Crystal record: BiSb3P4Te4 (P1)

BiSb3P4Te4 was modelled from SbPS (P1) by replacing 25% of the Sb by Bi in an ordered pattern, then replacing S by Te.

How was it computed?
Our DFT code relaxed the cell in r2SCAN+D3(BJ), with our DFT code's soft PAW datasets, plane waves to 500 eV, Gaussian smearing of 0.02 eV. That geometry also served for the hybrid HSE06+D3(BJ) (VASP).

Computing times, on virtual CPUs of a shared AMD EPYC server
Method | k-points | One run
r2SCAN+D3(BJ) (our DFT code) | 4×4×4 | 3.7 min on 1 CPU
r2SCAN+D4 (VASP) | 4×4×4 | not given
TASK (VASP) | 4×4×4 | not given
M06-SX (VASP) | 3×2×2 | not given
HSE06+D3(BJ) (VASP) | 3×2×2 | not given
One run is the wall time to compute the 12-atom cell from scratch, at fixed geometry with those k-points, plus any analysis of its bands, orbitals and charges, which differs between methods.

Spin-orbit coupling is left out of the properties listed below, though the crystal holds Bi, Sb and Te. The formation energy's elemental references include orthorhombic P.

What does the calculation predict?
Property | Method and value
Band gap (eV) | r2SCAN+D3(BJ) gives 0.45, HSE06+D3(BJ) gives 0.77
Formation energy (eV/atom) | r2SCAN+D3(BJ) gives 0.104
Volume per atom (Å³) | r2SCAN+D3(BJ) gives 31.67

In r2SCAN+D3(BJ) the gap is indirect; the valence edge is mainly Te p and P p. Local-orbital LDA in the program CP2K disagrees on the band gap, giving 0.00 eV. rVV10 in our DFT code disagrees on the band gap, giving 0.05 eV.

What is known of its stability?
At 0 K, r2SCAN+D3(BJ) finds no imaginary vibration at the zone centre. In r2SCAN+D3(BJ) it is unstable against its elements.

Where are the atoms?
The crystal is triclinic (P1). Its primitive cell in fractional coordinates:
a, b, c = 6.666, 7.742, 8.489 Å; α, β, γ = 64.5°, 86.75°, 102.72°
P 0.3511 0.7483 0.245
P 0.8481 0.2484 0.745
P 0.4445 0.7512 0.991
P 0.9374 0.2545 0.4894
Te 0.207 0.4276 0.0299
Te 0.7174 0.922 0.5323
Te 0.2671 0.1446 0.5168
Te 0.7638 0.6272 0.0225
Bi 0.0088 0.9924 0.0034
Sb 0.4899 0.4995 0.5028
Sb 0.1348 0.5668 0.6749
Sb 0.6429 0.0635 0.1785